Relaxed structures: CaZnGe

In CaZnGe, every Ca atom was replaced by Cd or Ba. Each began in the structure of CaZnGe, and the atoms and the lattice relaxed within its symmetry.

CaZnGe (P63/mmc), relaxed in AM05 (SIESTA):
{"group": "P6_3/mmc", "cell": {"a": 4.29, "c": 7.951}, "sites": [["Ca", "2a", 0, 0, 0], ["Ge", "2d", "1/3", "2/3", 0.75], ["Zn", "2c", "1/3", "2/3", 0.25]]}

CdZnGe (Cmcm), unstable to distortion according to a learned potential, relaxed in BEEF-vdW (VASP) (doubtful: it relaxed to a cell whose proportions differ from the given one's by over 8%):
{"group": "Cmcm", "cell": {"a": 4.162, "b": 7.887, "c": 8.391}, "sites": [["Cd", "4a", 0, 0, 0], ["Ge", "4c", 0, 0.4202, 0.75], ["Zn", "4c", 0, 0.2658, 0.25]]}

CdZnGe (Cmcm), unstable to distortion according to a learned potential, relaxed in LDA (VASP) (doubtful: this method may have relaxed the cell to another structure than the given one):
{"group": "Cmcm", "cell": {"a": 4.211, "b": 7.266, "c": 7.801}, "sites": [["Cd", "4a", 0, 0, 0], ["Ge", "4c", 0, 0.2541, 0.25], ["Zn", "4c", 0, 0.4116, 0.75]]}

CdZnGe (Cmcm), unstable to distortion according to a learned potential, relaxed in r2SCAN (our DFT code) (doubtful: it relaxed to a cell whose proportions differ from the given one's by over 8%):
{"group": "Cmcm", "cell": {"a": 4.047, "b": 7.656, "c": 8.121}, "sites": [["Cd", "4a", 0, 0, 0], ["Ge", "4c", 0, 0.4194, 0.75], ["Zn", "4c", 0, 0.2649, 0.25]]}

CdZnGe (Cmcm), unstable to distortion according to a learned potential, relaxed in HISS (our DFT code) (doubtful: the cell's symmetry or starting geometry may have kept it from a lower structure):
{"group": "Cmcm", "cell": {"a": 4.212, "b": 7.288, "c": 7.863}, "sites": [["Cd", "4a", 0, 0, 0], ["Ge", "4c", 0, 0.3326, 0.25], ["Zn", "4c", 0, 0.3339, 0.75]]}

CdZnGe (Cmcm), unstable to distortion according to a learned potential, relaxed in HSE06 (our DFT code) (doubtful: it relaxed to a cell whose proportions differ from the given one's by over 8%):
{"group": "Cmcm", "cell": {"a": 4.057, "b": 7.808, "c": 8.024}, "sites": [["Cd", "4a", 0, 0, 0], ["Ge", "4c", 0, 0.4087, 0.75], ["Zn", "4c", 0, 0.2772, 0.25]]}

CdZnGe (Cmcm), unstable to distortion according to a learned potential, relaxed in AM05 (SIESTA) (doubtful: the cell's symmetry or starting geometry may have kept it from a lower structure):
{"group": "Cmcm", "cell": {"a": 4.295, "b": 7.391, "c": 7.31}, "sites": [["Cd", "4a", 0, 0, 0], ["Ge", "4c", 0, 0.3256, 0.25], ["Zn", "4c", 0, 0.3396, 0.75]]}

BaZnGe (P63/mmc), relaxed in PBEsol (our DFT code):
{"group": "P6_3/mmc", "cell": {"a": 4.376, "c": 9.64}, "sites": [["Ba", "2a", 0, 0, 0], ["Ge", "2d", "1/3", "2/3", 0.75], ["Zn", "2c", "1/3", "2/3", 0.25]]}

BaZnGe (P63/mmc), relaxed in BEEF-vdW (VASP):
{"group": "P6_3/mmc", "cell": {"a": 4.517, "c": 9.758}, "sites": [["Ba", "2a", 0, 0, 0], ["Ge", "2d", "1/3", "2/3", 0.75], ["Zn", "2c", "1/3", "2/3", 0.25]]}

BaZnGe (P63/mmc), relaxed in HISS (our DFT code):
{"group": "P6_3/mmc", "cell": {"a": 4.444, "c": 9.713}, "sites": [["Ba", "2a", 0, 0, 0], ["Ge", "2d", "1/3", "2/3", 0.75], ["Zn", "2c", "1/3", "2/3", 0.25]]}

BaZnGe (P63/mmc), relaxed in HSE06 (our DFT code):
{"group": "P6_3/mmc", "cell": {"a": 4.467, "c": 9.71}, "sites": [["Ba", "2a", 0, 0, 0], ["Ge", "2d", "1/3", "2/3", 0.75], ["Zn", "2c", "1/3", "2/3", 0.25]]}

BaZnGe (P63/mmc), held on the lattice of CaZnGe, relaxed in PBEsol (our DFT code):
{"group": "P6_3/mmc", "cell": {"a": 4.247, "c": 8.051}, "sites": [["Ba", "2a", 0, 0, 0], ["Ge", "2d", "1/3", "2/3", 0.75], ["Zn", "2c", "1/3", "2/3", 0.25]]}

BaZnGe (P63/mmc), held on the lattice of CaZnGe, relaxed in BEEF-vdW (VASP):
{"group": "P6_3/mmc", "cell": {"a": 4.344, "c": 8.309}, "sites": [["Ba", "2a", 0, 0, 0], ["Ge", "2d", "1/3", "2/3", 0.75], ["Zn", "2c", "1/3", "2/3", 0.25]]}

BaZnGe (P63/mmc), held on the lattice of CaZnGe, relaxed in r2SCAN (our DFT code):
{"group": "P6_3/mmc", "cell": {"a": 4.257, "c": 8.263}, "sites": [["Ba", "2a", 0, 0, 0], ["Ge", "2d", "1/3", "2/3", 0.75], ["Zn", "2c", "1/3", "2/3", 0.25]]}

BaZnGe (P63/mmc), held on the lattice of CaZnGe, relaxed in HISS (our DFT code):
{"group": "P6_3/mmc", "cell": {"a": 4.277, "c": 8.302}, "sites": [["Ba", "2a", 0, 0, 0], ["Ge", "2d", "1/3", "2/3", 0.75], ["Zn", "2c", "1/3", "2/3", 0.25]]}

BaZnGe (P63/mmc), held on the lattice of CaZnGe, relaxed in HSE06 (our DFT code):
{"group": "P6_3/mmc", "cell": {"a": 4.3, "c": 8.256}, "sites": [["Ba", "2a", 0, 0, 0], ["Ge", "2d", "1/3", "2/3", 0.75], ["Zn", "2c", "1/3", "2/3", 0.25]]}
